Relaxed structures: Li2LaAlO4

Biaxial strain was applied to Li2LaAlO4 in the (110) plane. Positive strain is tensile. Indices refer to the conventional cell of the ordered crystal (I-42m). The atoms and the rest of the lattice relaxed, so that the only stress is the imposed one.

Li2LaAlO4 (I-42m), relaxed in LDA (VASP):
{"group": "I-42m", "cell": {"a": 5.15, "c": 6.503}, "sites": [["Al", "2b", 0, 0, 0.5], ["La", "2a", 0, 0, 0], ["Li", "4d", 0, 0.5, 0.25], ["O", "8i", 0.2002, 0.2002, 0.6542]]}

Li2LaAlO4 (I-42m), relaxed in r2SCAN+D3(BJ) (our DFT code):
{"group": "I-42m", "cell": {"a": 5.18, "c": 6.612}, "sites": [["Al", "2b", 0, 0, 0.5], ["La", "2a", 0, 0, 0], ["Li", "4d", 0, 0.5, 0.25], ["O", "8i", 0.1989, 0.1989, 0.652]]}

Li2LaAlO4 (I-42m), relaxed in optB88-vdW (SIESTA):
{"group": "I-42m", "cell": {"a": 5.248, "c": 6.685}, "sites": [["Al", "2b", 0, 0, 0.5], ["La", "2a", 0, 0, 0], ["Li", "4d", 0, 0.5, 0.25], ["O", "8i", 0.2, 0.2, 0.3471]]}

Li2LaAlO4 (I-42m), +0.8% biaxial strain in the (110) plane, relaxed in r2SCAN (our DFT code):
{"group": "Fmm2", "cell": {"a": 7.296, "b": 7.406, "c": 6.713}, "sites": [["Al", "4a", 0, 0, 0.4993], ["La", "4a", 0, 0, 0.9983], ["Li", "8b", 0.25, 0.25, 0.2488], ["O", "8c", 0, 0.1989, 0.3515], ["O", "8d", 0.1993, 0, 0.6509]]}

Li2LaAlO4 (I-42m), +0.8% biaxial strain in the (110) plane, relaxed in PBEsol (our DFT code):
{"group": "Fmm2", "cell": {"a": 7.283, "b": 7.395, "c": 6.64}, "sites": [["Al", "4a", 0, 0, 0.4992], ["La", "4a", 0, 0, 0.9982], ["Li", "8b", 0.25, 0.25, 0.2486], ["O", "8c", 0, 0.2007, 0.3503], ["O", "8d", 0.2009, 0, 0.6524]]}

Li2LaAlO4 (I-42m), +0.8% biaxial strain in the (110) plane, relaxed in LDA (VASP):
{"group": "Fmm2", "cell": {"a": 7.23, "b": 7.341, "c": 6.555}, "sites": [["Al", "4a", 0, 0, 0.4991], ["La", "4a", 0, 0, 0.9983], ["Li", "8b", 0.25, 0.25, 0.2486], ["O", "8c", 0, 0.2003, 0.3482], ["O", "8d", 0.2006, 0, 0.6544]]}

Li2LaAlO4 (I-42m), +0.8% biaxial strain in the (110) plane, relaxed in r2SCAN+D3(BJ) (our DFT code):
{"group": "Fmm2", "cell": {"a": 7.275, "b": 7.384, "c": 6.665}, "sites": [["Al", "4a", 0, 0, 0.5008], ["La", "4a", 0, 0, 0.0016], ["Li", "8b", 0.25, 0.25, 0.2512], ["O", "8c", 0, 0.1989, 0.6497], ["O", "8d", 0.1993, 0, 0.3479]]}

Li2LaAlO4 (I-42m), +0.8% biaxial strain in the (110) plane, relaxed in optB88-vdW (SIESTA):
{"group": "Fmm2", "cell": {"a": 7.371, "b": 7.482, "c": 6.739}, "sites": [["Al", "4a", 0, 0, 0.4992], ["La", "4a", 0, 0, 0.9984], ["Li", "8b", 0.25, 0.25, 0.2487], ["O", "8c", 0, 0.2001, 0.3495], ["O", "8d", 0.2004, 0, 0.653]]}

Li2LaAlO4 (I-42m), +1.6% biaxial strain in the (110) plane, relaxed in r2SCAN (our DFT code):
{"group": "Fmm2", "cell": {"a": 7.245, "b": 7.465, "c": 6.766}, "sites": [["Al", "4a", 0, 0, 0.4986], ["La", "4a", 0, 0, 0.9964], ["Li", "8b", 0.25, 0.25, 0.2477], ["O", "8c", 0, 0.199, 0.354], ["O", "8d", 0.1998, 0, 0.6508]]}

Li2LaAlO4 (I-42m), +1.6% biaxial strain in the (110) plane, relaxed in PBEsol (our DFT code):
{"group": "Fmm2", "cell": {"a": 7.23, "b": 7.454, "c": 6.693}, "sites": [["Al", "4a", 0, 0, 0.5016], ["La", "4a", 0, 0, 0.004], ["Li", "8b", 0.25, 0.25, 0.2528], ["O", "8c", 0, 0.2009, 0.647], ["O", "8d", 0.2014, 0, 0.3475]]}

Li2LaAlO4 (I-42m), +1.6% biaxial strain in the (110) plane, relaxed in LDA (VASP):
{"group": "Fmm2", "cell": {"a": 7.178, "b": 7.399, "c": 6.607}, "sites": [["Al", "4a", 0, 0, 0.5017], ["La", "4a", 0, 0, 0.0036], ["Li", "8b", 0.25, 0.25, 0.2527], ["O", "8c", 0, 0.2005, 0.6492], ["O", "8d", 0.2009, 0, 0.3455]]}

Li2LaAlO4 (I-42m), +1.6% biaxial strain in the (110) plane, relaxed in r2SCAN+D3(BJ) (our DFT code):
{"group": "Fmm2", "cell": {"a": 7.224, "b": 7.443, "c": 6.718}, "sites": [["Al", "4a", 0, 0, 0.5015], ["La", "4a", 0, 0, 0.0034], ["Li", "8b", 0.25, 0.25, 0.2523], ["O", "8c", 0, 0.199, 0.6473], ["O", "8d", 0.1997, 0, 0.348]]}

Li2LaAlO4 (I-42m), +1.6% biaxial strain in the (110) plane, relaxed in optB88-vdW (SIESTA):
{"group": "Fmm2", "cell": {"a": 7.319, "b": 7.541, "c": 6.793}, "sites": [["Al", "4a", 0, 0, 0.5015], ["La", "4a", 0, 0, 0.0036], ["Li", "8b", 0.25, 0.25, 0.2527], ["O", "8c", 0, 0.2003, 0.6479], ["O", "8d", 0.2008, 0, 0.3469]]}

Li2LaAlO4 (I-42m), +2.4% biaxial strain in the (110) plane, relaxed in r2SCAN (our DFT code):
{"group": "Fmm2", "cell": {"a": 7.195, "b": 7.524, "c": 6.819}, "sites": [["Al", "4a", 0, 0, 0.5021], ["La", "4a", 0, 0, 0.0058], ["Li", "8b", 0.25, 0.25, 0.2533], ["O", "8c", 0, 0.1991, 0.6435], ["O", "8d", 0.2003, 0, 0.3493]]}

Li2LaAlO4 (I-42m), +2.4% biaxial strain in the (110) plane, relaxed in PBEsol (our DFT code):
{"group": "Fmm2", "cell": {"a": 7.178, "b": 7.512, "c": 6.746}, "sites": [["Al", "4a", 0, 0, 0.5023], ["La", "4a", 0, 0, 0.0064], ["Li", "8b", 0.25, 0.25, 0.254], ["O", "8c", 0, 0.2011, 0.6441], ["O", "8d", 0.2019, 0, 0.3475]]}

Li2LaAlO4 (I-42m), +2.4% biaxial strain in the (110) plane, relaxed in LDA (VASP):
{"group": "Fmm2", "cell": {"a": 7.126, "b": 7.457, "c": 6.659}, "sites": [["Al", "4a", 0, 0, 0.4975], ["La", "4a", 0, 0, 0.9942], ["Li", "8b", 0.25, 0.25, 0.2461], ["O", "8c", 0, 0.2007, 0.3535], ["O", "8d", 0.2014, 0, 0.6545]]}

Li2LaAlO4 (I-42m), +2.4% biaxial strain in the (110) plane, relaxed in r2SCAN+D3(BJ) (our DFT code):
{"group": "Fmm2", "cell": {"a": 7.174, "b": 7.502, "c": 6.771}, "sites": [["Al", "4a", 0, 0, 0.4979], ["La", "4a", 0, 0, 0.9945], ["Li", "8b", 0.25, 0.25, 0.2466], ["O", "8c", 0, 0.1991, 0.3552], ["O", "8d", 0.2002, 0, 0.6519]]}

Li2LaAlO4 (I-42m), +2.4% biaxial strain in the (110) plane, relaxed in optB88-vdW (SIESTA):
{"group": "Fmm2", "cell": {"a": 7.268, "b": 7.601, "c": 6.846}, "sites": [["Al", "4a", 0, 0, 0.4978], ["La", "4a", 0, 0, 0.9941], ["Li", "8b", 0.25, 0.25, 0.246], ["O", "8c", 0, 0.2005, 0.3549], ["O", "8d", 0.2014, 0, 0.6531]]}

Li2LaAlO4 (I-42m), +2.4% biaxial strain in the (110) plane, other dimensions held, relaxed in r2SCAN (our DFT code):
{"group": "Fmm2", "cell": {"a": 7.348, "b": 7.524, "c": 6.819}, "sites": [["Al", "4a", 0, 0, 0.5011], ["La", "4a", 0, 0, 0.003], ["Li", "8b", 0.25, 0.25, 0.2516], ["O", "8c", 0, 0.1988, 0.6448], ["O", "8d", 0.1995, 0, 0.3515]]}

Li2LaAlO4 (I-42m), +2.4% biaxial strain in the (110) plane, other dimensions held, relaxed in PBEsol (our DFT code):
{"group": "Fmm2", "cell": {"a": 7.336, "b": 7.512, "c": 6.746}, "sites": [["Al", "4a", 0, 0, 0.5012], ["La", "4a", 0, 0, 0.0034], ["Li", "8b", 0.25, 0.25, 0.2519], ["O", "8c", 0, 0.2007, 0.6457], ["O", "8d", 0.2011, 0, 0.3501]]}

Li2LaAlO4 (I-42m), +2.4% biaxial strain in the (110) plane, other dimensions held, relaxed in LDA (VASP):
{"group": "Fmm2", "cell": {"a": 7.283, "b": 7.457, "c": 6.659}, "sites": [["Al", "4a", 0, 0, 0.4987], ["La", "4a", 0, 0, 0.997], ["Li", "8b", 0.25, 0.25, 0.2481], ["O", "8c", 0, 0.2002, 0.3519], ["O", "8d", 0.2007, 0, 0.6521]]}

Li2LaAlO4 (I-42m), +2.4% biaxial strain in the (110) plane, other dimensions held, relaxed in r2SCAN+D3(BJ) (our DFT code):
{"group": "Fmm2", "cell": {"a": 7.326, "b": 7.502, "c": 6.771}, "sites": [["Al", "4a", 0, 0, 0.4988], ["La", "4a", 0, 0, 0.9972], ["Li", "8b", 0.25, 0.25, 0.2483], ["O", "8c", 0, 0.1987, 0.3539], ["O", "8d", 0.1994, 0, 0.6498]]}

Li2LaAlO4 (I-42m), +2.4% biaxial strain in the (110) plane, other dimensions held, relaxed in optB88-vdW (SIESTA):
{"group": "Fmm2", "cell": {"a": 7.422, "b": 7.601, "c": 6.846}, "sites": [["Al", "4a", 0, 0, 0.4989], ["La", "4a", 0, 0, 0.997], ["Li", "8b", 0.25, 0.25, 0.2479], ["O", "8c", 0, 0.2001, 0.3532], ["O", "8d", 0.2006, 0, 0.6509]]}
